Relaxed structures: PbCdSe2

In PbCdSe2, every Se atom was replaced by S or Te. Each began in the structure of PbCdSe2, and the atoms and the lattice relaxed within its symmetry.

PbCdSe2 (P3m1), relaxed in r2SCAN+rVV10:
{"group": "P3m1", "cell": {"a": 4.152, "c": 15.025}, "sites": [["Cd", "1a", 0, 0, 0.6779], ["Cd", "1b", "1/3", "2/3", 0.1573], ["Pb", "1a", 0, 0, 0.4367], ["Pb", "1b", "1/3", "2/3", 0.918], ["Se", "1b", "1/3", "2/3", 0.3301], ["Se", "1b", "1/3", "2/3", 0.5957], ["Se", "1c", "2/3", "1/3", 0.0784], ["Se", "1c", "2/3", "1/3", 0.8059]]}

PbCdSe2 (P3m1), relaxed in rVV10:
{"group": "P3m1", "cell": {"a": 4.232, "c": 15.246}, "sites": [["Cd", "1a", 0, 0, 0.6778], ["Cd", "1b", "1/3", "2/3", 0.1572], ["Pb", "1a", 0, 0, 0.4366], ["Pb", "1b", "1/3", "2/3", 0.918], ["Se", "1b", "1/3", "2/3", 0.3308], ["Se", "1b", "1/3", "2/3", 0.5953], ["Se", "1c", "2/3", "1/3", 0.0783], ["Se", "1c", "2/3", "1/3", 0.806]]}

PbCdS2 (P3m1), relaxed in r2SCAN+rVV10:
{"group": "P3m1", "cell": {"a": 3.996, "c": 14.5}, "sites": [["Cd", "1a", 0, 0, 0.6773], ["Cd", "1b", "1/3", "2/3", 0.1579], ["Pb", "1a", 0, 0, 0.4352], ["Pb", "1b", "1/3", "2/3", 0.9172], ["S", "1b", "1/3", "2/3", 0.3292], ["S", "1b", "1/3", "2/3", 0.5969], ["S", "1c", "2/3", "1/3", 0.0801], ["S", "1c", "2/3", "1/3", 0.8062]]}

PbCdS2 (P3m1), relaxed in rVV10:
{"group": "P3m1", "cell": {"a": 4.066, "c": 14.691}, "sites": [["Cd", "1a", 0, 0, 0.6769], ["Cd", "1b", "1/3", "2/3", 0.1579], ["Pb", "1a", 0, 0, 0.4346], ["Pb", "1b", "1/3", "2/3", 0.9172], ["S", "1b", "1/3", "2/3", 0.3296], ["S", "1b", "1/3", "2/3", 0.5967], ["S", "1c", "2/3", "1/3", 0.0804], ["S", "1c", "2/3", "1/3", 0.8066]]}

PbCdTe2 (P3m1), relaxed in r2SCAN+rVV10:
{"group": "P3m1", "cell": {"a": 4.425, "c": 15.979}, "sites": [["Cd", "1a", 0, 0, 0.6767], ["Cd", "1b", "1/3", "2/3", 0.1559], ["Pb", "1a", 0, 0, 0.4373], ["Pb", "1b", "1/3", "2/3", 0.9191], ["Te", "1b", "1/3", "2/3", 0.3307], ["Te", "1b", "1/3", "2/3", 0.5944], ["Te", "1c", "2/3", "1/3", 0.0785], ["Te", "1c", "2/3", "1/3", 0.8074]]}

PbCdS2 (P3m1), held on the lattice of PbCdSe2, relaxed in r2SCAN+rVV10:
{"group": "P3m1", "cell": {"a": 4.152, "c": 15.027}, "sites": [["Cd", "1a", 0, 0, 0.6676], ["Cd", "1b", "1/3", "2/3", 0.1548], ["Pb", "1a", 0, 0, 0.4248], ["Pb", "1b", "1/3", "2/3", 0.9124], ["S", "1b", "1/3", "2/3", 0.3295], ["S", "1b", "1/3", "2/3", 0.6046], ["S", "1c", "2/3", "1/3", 0.0926], ["S", "1c", "2/3", "1/3", 0.8137]]}

PbCdS2 (P3m1), held on the lattice of PbCdSe2, relaxed in rVV10:
{"group": "P3m1", "cell": {"a": 4.233, "c": 15.249}, "sites": [["Cd", "1a", 0, 0, 0.6668], ["Cd", "1b", "1/3", "2/3", 0.1547], ["Pb", "1a", 0, 0, 0.424], ["Pb", "1b", "1/3", "2/3", 0.9122], ["S", "1b", "1/3", "2/3", 0.33], ["S", "1b", "1/3", "2/3", 0.6045], ["S", "1c", "2/3", "1/3", 0.0933], ["S", "1c", "2/3", "1/3", 0.8146]]}
